Computed properties of Cs2HfF4Br2 (C2/m)

This crystal was derived from Cs2HfF4Cl2 (C2/m) by replacing Cl by Br.

Method
We optimised the atoms and lattice with plane-wave PBEsol in VASP, keeping the symmetry. We then ran the hybrid HSE06 (Quantum ESPRESSO) on the result. For comparison we relaxed it with the machine-learned potential PET-MAD-S 1.6.

Computing times, on virtual CPUs of a shared Intel Xeon server
Method | k-points | One run
PBEsol (VASP) | 5×5×5 | not given
TM (VASP) | 5×5×5 | not given
DD-RSH-CAM (VASP) | 3×3×3 | not given
HSE06 (Quantum ESPRESSO) | 3×3×3 | 19 min on 16 CPUs
HSE06+BSE (VASP) | 4×4×5 | not given
PET-MAD-S 1.6 | n/a | under 1 s on 1 CPU
One run is the wall time to compute the 9-atom cell from scratch, at fixed geometry with those k-points, plus any analysis of its bands, orbitals and charges, which differs between methods. One run of DD-RSH-CAM (VASP) leaves out the run for its permittivity. The time of a method with +BSE in its name includes its semilocal bands and screening, but not the run whose gap it borrows.

The formation energy's elemental references include the Br2 molecule.

Structure
The crystal is monoclinic (C2/m). Its primitive cell in extended XYZ format, in Å:
9
Lattice="7.0345 -3.1837 0.0979 7.0345 3.1837 0.0979 -0.2925 0 5.5195" pbc="T T T"
F 7.366 -1.759 1.424
F 6.411 1.759 4.291
F 6.411 -1.759 4.291
F 7.366 1.759 1.424
Br 2.292 0 4.902
Br 11.484 0 0.814
Cs 5.034 0 2.29
Cs 8.742 0 3.425
Hf 0 0 0

Properties
Property | PBEsol | HSE06 | PET-MAD-S 1.6
Band gap (eV) | 4.98 | 5.98 | n/a
Formation energy (eV/atom) | −2.924 | n/a | −3.150
Volume per atom (Å³) | 27.49 | n/a | 27.25
Bulk modulus (GPa) | 13 | n/a | 15
Harmonic-mean electron mass (m_e) | 0.828 | n/a | n/a
Shear modulus (GPa) | 5 | n/a | 4

In PBEsol the gap is nearly direct; the valence edge is mainly Br p; the conduction edge is mainly Hf d. In GPAW, PBEsol gives a harmonic-mean electron mass of 2.171 m_e. TM in the program VASP disagrees on the harmonic-mean electron mass, giving 2.103 m_e. The hybrid DD-RSH-CAM in the program VASP disagrees on the band gap, giving 8.51 eV. Excitons were added by the Bethe-Salpeter equation (HSE06+BSE, in VASP), on PBEsol bands moved rigidly to the gap of HSE06. In tests, such excitons' binding energies lay up to 35% above those of published calculations. The ions are held still. In a polar crystal their screening weakens the real binding, at times severalfold if it is well under 1 eV. The equation's k-mesh and limited bands can put its refractive index 5% off, or 10% near the absorption edge. HSE06's gap is often 1 to 3 eV too narrow in a wide-gap crystal, and about 1 eV in a thin film, which puts the excitons too low by as much, and an index up to 15% too high. In HSE06+BSE, the lowest direct exciton's binding energy is 1.99 eV, the lowest bright exciton's energy is 4.32 eV and the mean refractive index at 589 nm is 1.76. The binding energy counts from the smallest direct gap, and that exciton is dark or weak.

Stability
At 0 K, PBEsol finds no imaginary vibration at the zone centre.